Crystal record: K2AgAsSeS3 (Cm)

K2AgAsSeS3 was built from Li2AgAsS4 (I-42m) by replacing 25% of the S by Se in an ordered pattern, then replacing Li by K.

PBEsol: plane-wave DFT (GPAW), gave the structure
HSE06: hybrid DFT (VASP), at the PBEsol geometry
MACE-MPA-0: machine-learned potential, relaxed for itself

Computing times, on virtual CPUs of a shared Intel Xeon server
Method | k-points | One run
PBEsol (GPAW) | 6×6×6 | 3.6 min on 8 CPUs
r2SCAN (GPAW) | 6×6×6 | 9.6 min on 8 CPUs
HSE06 (VASP) | 4×4×4 | not given
MACE-MPA-0 | n/a | under 1 s on 1 CPU
One run is the wall time to compute the 8-atom cell from scratch, at fixed geometry with those k-points, plus any analysis of its bands, orbitals and charges, which differs between methods.

The cell's proportions changed by 48% as it relaxed. A machine-learned potential finds that this structure, once disturbed, distorts and gains at least 27 meV per atom. The formation energy's elemental references include the S8 molecule. Optical values are for the mean permittivity over polarisations, from direct transitions, broadened by 0.1 eV or more, and lack excitons, local fields and phonons. They have a k-mesh of their own (10×10×10), which can leave them a few per cent off. For HSE06 they come from the transitions of PBEsol, all moved by the difference between the direct gaps, which can jump by a few tenths of an eV where that gap changes its k-point or its bands. The onset of absorption is not the band gap. In tests on known crystals, it was typically 23% too low in PBEsol and 8% too low in r2SCAN, but 9% too high with the hybrid HSE06.

The crystal is monoclinic (Cm). Its primitive cell in JSON:
{"lattice_angstrom": [[-3.2114, 0.0, -8.3555], [-6.8747, 0.0, -1.3166], [5.0431, 3.9673, 4.8361]], "species": ["K", "K", "Se", "S", "S", "S", "As", "Ag"], "fractional": [[0.1618, 0.8589, 0.484], [0.6777, 0.3748, 0.516], [0.245, 0.5312, 0.0], [0.3571, 0.3803, 0.5522], [0.6989, 0.0902, 0.0], [0.8049, 0.8281, 0.4478], [0.5349, 0.4615, 0.0], [0.0197, 0.9752, 0.0]]}

Method | Band gap (eV) | Formation energy (eV/atom) | Volume per atom (Å³) | Onset of strong absorption (10 per μm), in eV
PBEsol | 0.88 | −0.524 | 26.39 | 1.48
HSE06 | 1.97 | n/a | n/a | 2.46
MACE-MPA-0 | n/a | −0.542 | 28.96 | n/a

In PBEsol the gap is nearly direct; the valence edge is mainly S p and Se p.

At 0 K, MACE-MPA-0 finds almost no stiffness against one strain.